MgSc4Ag2Zn (R-3m)

The starting structure is a calculated one from the Alexandria database (agm004798921).

r2SCAN: meta-GGA DFT (our DFT code), gave the structure
HSE06: hybrid DFT (our DFT code), relaxed for itself
PBEsol: plane-wave DFT (our DFT code), relaxed for itself
PBEsol+SOC: plane-wave DFT (VASP), at the r2SCAN geometry

Computing times, on virtual CPUs of a shared AMD EPYC server
Method | k-points | One run
r2SCAN (our DFT code) | 9×9×9 | 95 s on 1 CPU
PBEsol (our DFT code) | 9×9×9 | 58 s on 1 CPU
PBEsol+SOC (VASP) | 9×9×9 | not given
r2SCAN+D3(BJ) (our DFT code) | 9×9×9 | 61 s on 1 CPU
HSE06 (our DFT code) | 7×7×7 | 59 s on 8 CPUs
One run is the wall time to compute the 8-atom cell from scratch, at fixed geometry with those k-points, plus any analysis of its bands, orbitals and charges, which differs between methods.

HSE06 tends to make a metal's bands too wide and its moments too large, so a GGA is often nearer to measurement. The density of states is a broadened average over interpolated bands, and can be 20% or more from the value at the Fermi level itself.

The crystal is trigonal, R-3m (No. 166, hexagonal axes), with a = 4.857 Å, c = 23.818 Å. Its sites are Mg 3a (0, 0, 0); Sc 6c (0, 0, 0.1311), 6c (0, 0, 0.3819); Zn 3b (0, 0, 1/2); Ag 6c (0, 0, 0.2571).

Property | r2SCAN | HSE06 | PBEsol | PBEsol+SOC
Formation energy (eV/atom) | −0.249 | −0.247 | −0.243 | n/a
Volume per atom (Å³) | 20.27 | 20.54 | 19.69 | n/a
Bulk modulus (GPa) | 76 | 73 | 78 | n/a
Density of states at E_F (states/eV per atom) | 0.82 | 0.63 | 1.04 | 1.08
Shear modulus (GPa) | 34 | 39 | 32 | n/a
Debye temperature from elasticity (K) | 318 | 340 | 307 | n/a
Highest phonon at Γ (cm⁻¹) | n/a | n/a | 275 | n/a

It has no band gap in r2SCAN, and the states at the Fermi level are mainly Sc d. It has none in HSE06 either.

At 0 K, PBEsol finds no imaginary vibration at the zone centre.